Crystal record: Bi4NiGa7O18 (P2)

The starting structure is that of Bi4CrAl7O18 (P2), with Cr replaced by Ni, and Al replaced by Ga.

VASP relaxed the atoms and the lattice in PBE+U, with PBE PAW potentials (O, Ni_pv, Ga_d, Bi), a 520 eV cutoff, Gaussian smearing of 0.05 eV, U = 6.2 eV on Ni d and 3×4×3 k-points along the computed cell's own vectors. r2SCAN was run once at that geometry, with no U, from the same starting spins. The spins are collinear and spin–orbit coupling is left out, so no moment has an orbital part. An atom's moment is the part within a sphere round it, so the atoms' moments needn't add up to the cell's. In a test, such moments on V to Ni lay typically 0.2 to 0.4 μB from measured ordered moments.

Computing times, on virtual CPUs of a shared Intel Xeon server
Method | k-points | Work | Runs | Total CPU time
PBE+U (VASP) | 3×4×3 | 1 cell of 30 atoms, relaxed | 9 | 14 h
r2SCAN (VASP) | 3×4×3 | 1 cell of 30 atoms, fixed geometry | 1 | 1.7 h
A total includes any relaxation, mostly from another method's geometry, and further runs for band edges, spin states, other properties or references, whose cells and meshes can differ.

The PBE+U formation energy is against the pure elements, each relaxed by the same method but with no U on Ni. It includes the fitted corrections of Wang et al. (2021) that the Materials Project uses: −0.687 eV for each O and −2.541 eV for each Ni. In a test on known compounds, such values lay typically 0.05 eV per atom from measured enthalpies, and over 0.18 in one case of ten. It doesn't show whether the crystal is stable against other compounds.

Net spin moment of the 30-atom cell: PBE+U gives 1.00 μB, r2SCAN gives 1.00 μB
Formation energy: PBE+U gives −1.956 eV/atom
Volume: PBE+U gives 13.50 Å³ per atom

In PBE+U the state given has parallel spins, and a gap at the computed k-points. Its spins started with sizes of 3 μB on Ni. The crystal was relaxed from a start with parallel spins. No other order was tried, so the true one is left open. The same was done from low starting moments on Ni, which ended 16 meV per atom higher, with up to 2.1 μB on Ni. The relaxation kept the symmetry of the atoms and their starting spins. Any distortions of under 0.02 Å were then averaged out.

The crystal is monoclinic, P2 (No. 3), with a = 7.965 Å, b = 5.976 Å, c = 8.507 Å, β = 90.7°. These and the sites are of the conventional cell, and the computed one has 30 atoms.

Element | Site | Position | Spin moment in PBE+U (μB) | Spin moment in r2SCAN (μB)
O | 2e | 0.6131, 0.2467, 0.2696 | 0.04 | 0.07
O | 2e | 0.1229, 0.7491, 0.2207 | −0.01 | 0.00
O | 2e | 0.6285, 0.7622, 0.2974 | 0.00 | 0.00
O | 2e | 0.1297, 0.2360, 0.2038 | 0.00 | 0.00
O | 1c | 1/2, 0.6016, 0 | 0.00 | 0.00
O | 1b | 0, 0.4125, 1/2 | 0.00 | 0.00
O | 2e | 0.8648, 0.4956, 0.0885 | 0.00 | 0.00
O | 2e | 0.3656, 0.4979, 0.4153 | −0.06 | −0.02
O | 2e | 0.8482, 0.9900, 0.0615 | 0.00 | 0.00
O | 2e | 0.3517, 0.0137, 0.4389 | −0.08 | −0.03
Ni | 1d | 1/2, 0.2577, 1/2 | 1.25 | 0.93
Ga | 1a | 0, 0.2514, 0 | 0.00 | 0.00
Ga | 1d | 1/2, 0.7440, 1/2 | 0.00 | 0.00
Ga | 1a | 0, 0.7352, 0 | 0.00 | 0.00
Ga | 2e | 0.6449, 0.5156, 0.1597 | 0.00 | 0.00
Ga | 2e | 0.1448, 0.4834, 0.3400 | 0.00 | 0.00
Bi | 2e | 0.1800, 0.0241, 0.6784 | 0.00 | 0.00
Bi | 2e | 0.3280, 0.9846, 0.1747 | 0.00 | 0.00